Relaxed structures: HfCo2NiSi5

A uniaxial stress strained HfCo2NiSi5 along [0001]. Positive strain is tensile. Indices refer to the conventional cell of the ordered crystal (P3m1). The atoms and the rest of the lattice relaxed, so that the only stress is the imposed one.

HfCo2NiSi5 (P3m1), relaxed in PBEsol (VASP):
{"group": "P3m1", "cell": {"a": 3.842, "c": 9.668}, "sites": [["Co", "1a", 0, 0, 0.0227], ["Co", "1c", "2/3", "1/3", 0.6503], ["Hf", "1c", "2/3", "1/3", 0.9145], ["Ni", "1b", "1/3", "2/3", 0.3363], ["Si", "1a", 0, 0, 0.254], ["Si", "1a", 0, 0, 0.7322], ["Si", "1b", "1/3", "2/3", 0.0922], ["Si", "1b", "1/3", "2/3", 0.5815], ["Si", "1c", "2/3", "1/3", 0.4163]]}

HfCo2NiSi5 (P3m1), relaxed in SOGGA (VASP):
{"group": "P3m1", "cell": {"a": 3.831, "c": 9.644}, "sites": [["Co", "1a", 0, 0, 0.0226], ["Co", "1c", "2/3", "1/3", 0.6502], ["Hf", "1c", "2/3", "1/3", 0.9142], ["Ni", "1b", "1/3", "2/3", 0.3365], ["Si", "1a", 0, 0, 0.2541], ["Si", "1a", 0, 0, 0.7319], ["Si", "1b", "1/3", "2/3", 0.0928], ["Si", "1b", "1/3", "2/3", 0.5814], ["Si", "1c", "2/3", "1/3", 0.4163]]}

HfCo2NiSi5 (P3m1), -1.6% uniaxial strain along [0001], relaxed in r2SCAN (VASP):
{"group": "P3m1", "cell": {"a": 3.866, "c": 9.541}, "sites": [["Co", "1a", 0, 0, 0.0221], ["Co", "1c", "2/3", "1/3", 0.6496], ["Hf", "1c", "2/3", "1/3", 0.9153], ["Ni", "1b", "1/3", "2/3", 0.337], ["Si", "1a", 0, 0, 0.2554], ["Si", "1a", 0, 0, 0.7318], ["Si", "1b", "1/3", "2/3", 0.0904], ["Si", "1b", "1/3", "2/3", 0.5846], ["Si", "1c", "2/3", "1/3", 0.4138]]}

HfCo2NiSi5 (P3m1), -1.6% uniaxial strain along [0001], relaxed in PBEsol (VASP):
{"group": "P3m1", "cell": {"a": 3.865, "c": 9.513}, "sites": [["Co", "1a", 0, 0, 0.0204], ["Co", "1c", "2/3", "1/3", 0.6503], ["Hf", "1c", "2/3", "1/3", 0.9148], ["Ni", "1b", "1/3", "2/3", 0.337], ["Si", "1a", 0, 0, 0.2547], ["Si", "1a", 0, 0, 0.7339], ["Si", "1b", "1/3", "2/3", 0.0897], ["Si", "1b", "1/3", "2/3", 0.5853], ["Si", "1c", "2/3", "1/3", 0.4139]]}

HfCo2NiSi5 (P3m1), -1.6% uniaxial strain along [0001], relaxed in SOGGA (VASP):
{"group": "P3m1", "cell": {"a": 3.853, "c": 9.49}, "sites": [["Co", "1a", 0, 0, 0.0203], ["Co", "1c", "2/3", "1/3", 0.6502], ["Hf", "1c", "2/3", "1/3", 0.9145], ["Ni", "1b", "1/3", "2/3", 0.3372], ["Si", "1a", 0, 0, 0.2548], ["Si", "1a", 0, 0, 0.7336], ["Si", "1b", "1/3", "2/3", 0.0902], ["Si", "1b", "1/3", "2/3", 0.5853], ["Si", "1c", "2/3", "1/3", 0.4139]]}

HfCo2NiSi5 (P3m1), -0.8% uniaxial strain along [0001], relaxed in r2SCAN (VASP):
{"group": "P3m1", "cell": {"a": 3.855, "c": 9.619}, "sites": [["Co", "1a", 0, 0, 0.0234], ["Co", "1c", "2/3", "1/3", 0.6495], ["Hf", "1c", "2/3", "1/3", 0.9152], ["Ni", "1b", "1/3", "2/3", 0.3367], ["Si", "1a", 0, 0, 0.2553], ["Si", "1a", 0, 0, 0.7308], ["Si", "1b", "1/3", "2/3", 0.0915], ["Si", "1b", "1/3", "2/3", 0.5826], ["Si", "1c", "2/3", "1/3", 0.4149]]}

HfCo2NiSi5 (P3m1), -0.8% uniaxial strain along [0001], relaxed in PBEsol (VASP):
{"group": "P3m1", "cell": {"a": 3.853, "c": 9.591}, "sites": [["Co", "1a", 0, 0, 0.0216], ["Co", "1c", "2/3", "1/3", 0.6503], ["Hf", "1c", "2/3", "1/3", 0.9147], ["Ni", "1b", "1/3", "2/3", 0.3366], ["Si", "1a", 0, 0, 0.2544], ["Si", "1a", 0, 0, 0.7331], ["Si", "1b", "1/3", "2/3", 0.0909], ["Si", "1b", "1/3", "2/3", 0.5833], ["Si", "1c", "2/3", "1/3", 0.4152]]}

HfCo2NiSi5 (P3m1), -0.8% uniaxial strain along [0001], relaxed in SOGGA (VASP):
{"group": "P3m1", "cell": {"a": 3.842, "c": 9.567}, "sites": [["Co", "1a", 0, 0, 0.0215], ["Co", "1c", "2/3", "1/3", 0.6502], ["Hf", "1c", "2/3", "1/3", 0.9144], ["Ni", "1b", "1/3", "2/3", 0.3368], ["Si", "1a", 0, 0, 0.2545], ["Si", "1a", 0, 0, 0.7327], ["Si", "1b", "1/3", "2/3", 0.0915], ["Si", "1b", "1/3", "2/3", 0.5832], ["Si", "1c", "2/3", "1/3", 0.4152]]}

HfCo2NiSi5 (P3m1), +0.8% uniaxial strain along [0001], relaxed in r2SCAN (VASP):
{"group": "P3m1", "cell": {"a": 3.835, "c": 9.774}, "sites": [["Co", "1a", 0, 0, 0.0258], ["Co", "1c", "2/3", "1/3", 0.6492], ["Hf", "1c", "2/3", "1/3", 0.915], ["Ni", "1b", "1/3", "2/3", 0.3364], ["Si", "1a", 0, 0, 0.2547], ["Si", "1a", 0, 0, 0.7291], ["Si", "1b", "1/3", "2/3", 0.0937], ["Si", "1b", "1/3", "2/3", 0.5794], ["Si", "1c", "2/3", "1/3", 0.4168]]}

HfCo2NiSi5 (P3m1), +0.8% uniaxial strain along [0001], relaxed in PBEsol (VASP):
{"group": "P3m1", "cell": {"a": 3.832, "c": 9.745}, "sites": [["Co", "1a", 0, 0, 0.0237], ["Co", "1c", "2/3", "1/3", 0.6502], ["Hf", "1c", "2/3", "1/3", 0.9143], ["Ni", "1b", "1/3", "2/3", 0.3361], ["Si", "1a", 0, 0, 0.2535], ["Si", "1a", 0, 0, 0.7315], ["Si", "1b", "1/3", "2/3", 0.0933], ["Si", "1b", "1/3", "2/3", 0.58], ["Si", "1c", "2/3", "1/3", 0.4173]]}

HfCo2NiSi5 (P3m1), +0.8% uniaxial strain along [0001], relaxed in SOGGA (VASP):
{"group": "P3m1", "cell": {"a": 3.82, "c": 9.721}, "sites": [["Co", "1a", 0, 0, 0.0236], ["Co", "1c", "2/3", "1/3", 0.6501], ["Hf", "1c", "2/3", "1/3", 0.914], ["Ni", "1b", "1/3", "2/3", 0.3362], ["Si", "1a", 0, 0, 0.2537], ["Si", "1a", 0, 0, 0.7312], ["Si", "1b", "1/3", "2/3", 0.0939], ["Si", "1b", "1/3", "2/3", 0.5799], ["Si", "1c", "2/3", "1/3", 0.4173]]}

HfCo2NiSi5 (P3m1), +1.6% uniaxial strain along [0001], relaxed in r2SCAN (VASP):
{"group": "P3m1", "cell": {"a": 3.826, "c": 9.851}, "sites": [["Co", "1a", 0, 0, 0.0268], ["Co", "1c", "2/3", "1/3", 0.649], ["Hf", "1c", "2/3", "1/3", 0.9149], ["Ni", "1b", "1/3", "2/3", 0.3363], ["Si", "1a", 0, 0, 0.2544], ["Si", "1a", 0, 0, 0.7283], ["Si", "1b", "1/3", "2/3", 0.0947], ["Si", "1b", "1/3", "2/3", 0.5779], ["Si", "1c", "2/3", "1/3", 0.4176]]}

HfCo2NiSi5 (P3m1), +1.6% uniaxial strain along [0001], relaxed in PBEsol (VASP):
{"group": "P3m1", "cell": {"a": 3.822, "c": 9.823}, "sites": [["Co", "1a", 0, 0, 0.0246], ["Co", "1c", "2/3", "1/3", 0.65], ["Hf", "1c", "2/3", "1/3", 0.9142], ["Ni", "1b", "1/3", "2/3", 0.3359], ["Si", "1a", 0, 0, 0.2532], ["Si", "1a", 0, 0, 0.7308], ["Si", "1b", "1/3", "2/3", 0.0944], ["Si", "1b", "1/3", "2/3", 0.5786], ["Si", "1c", "2/3", "1/3", 0.4182]]}

HfCo2NiSi5 (P3m1), +1.6% uniaxial strain along [0001], relaxed in SOGGA (VASP):
{"group": "P3m1", "cell": {"a": 3.811, "c": 9.799}, "sites": [["Co", "1a", 0, 0, 0.0245], ["Co", "1c", "2/3", "1/3", 0.6499], ["Hf", "1c", "2/3", "1/3", 0.9139], ["Ni", "1b", "1/3", "2/3", 0.3361], ["Si", "1a", 0, 0, 0.2534], ["Si", "1a", 0, 0, 0.7305], ["Si", "1b", "1/3", "2/3", 0.095], ["Si", "1b", "1/3", "2/3", 0.5785], ["Si", "1c", "2/3", "1/3", 0.4182]]}

HfCo2NiSi5 (P3m1), +1.6% uniaxial strain along [0001], other dimensions held, relaxed in r2SCAN (VASP):
{"group": "P3m1", "cell": {"a": 3.845, "c": 9.851}, "sites": [["Co", "1a", 0, 0, 0.0266], ["Co", "1c", "2/3", "1/3", 0.649], ["Hf", "1c", "2/3", "1/3", 0.9152], ["Ni", "1b", "1/3", "2/3", 0.3362], ["Si", "1a", 0, 0, 0.2546], ["Si", "1a", 0, 0, 0.7285], ["Si", "1b", "1/3", "2/3", 0.0939], ["Si", "1b", "1/3", "2/3", 0.5786], ["Si", "1c", "2/3", "1/3", 0.4173]]}

HfCo2NiSi5 (P3m1), +1.6% uniaxial strain along [0001], other dimensions held, relaxed in PBEsol (VASP):
{"group": "P3m1", "cell": {"a": 3.842, "c": 9.823}, "sites": [["Co", "1a", 0, 0, 0.0244], ["Co", "1c", "2/3", "1/3", 0.6501], ["Hf", "1c", "2/3", "1/3", 0.9145], ["Ni", "1b", "1/3", "2/3", 0.3359], ["Si", "1a", 0, 0, 0.2533], ["Si", "1a", 0, 0, 0.7311], ["Si", "1b", "1/3", "2/3", 0.0935], ["Si", "1b", "1/3", "2/3", 0.5793], ["Si", "1c", "2/3", "1/3", 0.4178]]}

HfCo2NiSi5 (P3m1), +1.6% uniaxial strain along [0001], other dimensions held, relaxed in SOGGA (VASP):
{"group": "P3m1", "cell": {"a": 3.83, "c": 9.799}, "sites": [["Co", "1a", 0, 0, 0.0244], ["Co", "1c", "2/3", "1/3", 0.65], ["Hf", "1c", "2/3", "1/3", 0.9142], ["Ni", "1b", "1/3", "2/3", 0.3361], ["Si", "1a", 0, 0, 0.2535], ["Si", "1a", 0, 0, 0.7307], ["Si", "1b", "1/3", "2/3", 0.0941], ["Si", "1b", "1/3", "2/3", 0.5792], ["Si", "1c", "2/3", "1/3", 0.4178]]}
